Relaxed structures: Co4Cu3

The amount of Ni in Co4Cu3 was varied, by putting it in place of one Cu atom (site 5 of 6) in cells of 42 and 14 atoms. In each cell the atoms and the lattice relaxed.

Ni substituting for Cu (site 5 of 6) in Co4Cu3 (P3m1), 5.56% Ni, spin-polarized, relaxed in PBEsol:
{"group": "P31m", "cell": {"a": 4.276, "c": 28.544}, "sites": [["Co", "1a", 0, 0, 0.1075], ["Co", "1a", 0, 0, 0.5398], ["Co", "1a", 0, 0, 0.8245], ["Co", "1a", 0, 0, 0.9612], ["Co", "2b", "1/3", "2/3", 0.1075], ["Co", "2b", "1/3", "2/3", 0.5397], ["Co", "2b", "1/3", "2/3", 0.8246], ["Co", "2b", "1/3", "2/3", 0.9612], ["Co", "3c", 0, 0.6667, 0.1745], ["Co", "3c", 0, 0.6667, 0.8929], ["Co", "3c", 0, 0.6668, 0.3205], ["Co", "3c", 0, 0.6676, 0.6068], ["Cu", "1a", 0, 0, 0.2478], ["Cu", "1a", 0, 0, 0.393], ["Cu", "2b", "1/3", "2/3", 0.2478], ["Cu", "2b", "1/3", "2/3", 0.393], ["Cu", "2b", "1/3", "2/3", 0.6792], ["Cu", "3c", 0, 0.6667, 0.4665], ["Cu", "3c", 0, 0.6667, 0.0343], ["Cu", "3c", 0, 0.6686, 0.7518], ["Ni", "1a", 0, 0, 0.678]]}

Ni substituting for Cu (site 5 of 6) in Co4Cu3 (P3m1), 16.7% Ni, spin-polarized, relaxed in PBEsol (doubtful):
14
Lattice="2.4669 0 0 -1.2335 2.1364 0 0 0 28.4645" pbc="T T T"
Cu 0 1.424 0.964
Co 1.233 0.712 3.054
Co 0 1.424 4.969
Cu 1.233 0.712 7.062
Co 0 1.424 9.135
Cu 1.233 0.712 11.205
Cu 0 1.424 13.307
Co 1.233 0.712 15.393
Co 0 1.424 17.318
Ni 1.233 0.712 19.299
Cu 0 1.424 21.366
Co 1.233 0.712 23.444
Co 0 1.424 25.393
Co 1.233 0.712 27.343
